Relaxed structures: CoAl

In CoAl, the spins of the Co atoms were started parallel, alternating in sign from one plane of Co to the next, or absent. The atoms, the lattice and the sizes of the moments relaxed in each state.

CoAl (P63/mmc), spins ferromagnetic, relaxed in PBEsol (GPAW):
{"group": "P6_3/mmc", "cell": {"a": 2.683, "c": 7.689}, "sites": [["Al", "2a", 0, 0, 0], ["Co", "2c", "1/3", "2/3", 0.25]]}

CoAl (P63/mmc), spins ferromagnetic, relaxed in r2SCAN (VASP) (doubtful):
{"group": "P6_3/mmc", "cell": {"a": 2.684, "c": 7.716}, "sites": [["Al", "2a", 0, 0, 0], ["Co", "2c", "1/3", "2/3", 0.25]]}

CoAl (P63/mmc), spins ferromagnetic, relaxed in LDA (CP2K):
{"group": "P6_3/mmc", "cell": {"a": 2.644, "c": 7.573}, "sites": [["Al", "2a", 0, 0, 0], ["Co", "2c", "1/3", "2/3", 0.25]]}

CoAl (P63/mmc), spins alternating (0001) planes, relaxed in PBEsol (GPAW):
{"group": "P6_3/mmc", "cell": {"a": 2.686, "c": 7.684}, "sites": [["Al", "2a", 0, 0, 0], ["Co", "2d", "1/3", "2/3", 0.75]]}

CoAl (P63/mmc), spins alternating (11-20) planes, relaxed in PBEsol (GPAW):
{"group": "P6_3/mmc", "cell": {"a": 2.672, "c": 7.7}, "sites": [["Al", "2a", 0, 0, 0], ["Co", "2c", "1/3", "2/3", 0.25]]}

CoAl (P63/mmc), no spin, relaxed in PBEsol (GPAW):
{"group": "P6_3/mmc", "cell": {"a": 2.673, "c": 7.697}, "sites": [["Al", "2a", 0, 0, 0], ["Co", "2c", "1/3", "2/3", 0.25]]}

CoAl (P63/mmc), no spin, relaxed in r2SCAN (VASP):
{"group": "P6_3/mmc", "cell": {"a": 2.665, "c": 7.688}, "sites": [["Al", "2a", 0, 0, 0], ["Co", "2c", "1/3", "2/3", 0.25]]}

CoAl (P63/mmc), no spin, relaxed in LDA (CP2K):
{"group": "P6_3/mmc", "cell": {"a": 2.636, "c": 7.578}, "sites": [["Al", "2a", 0, 0, 0], ["Co", "2c", "1/3", "2/3", 0.25]]}
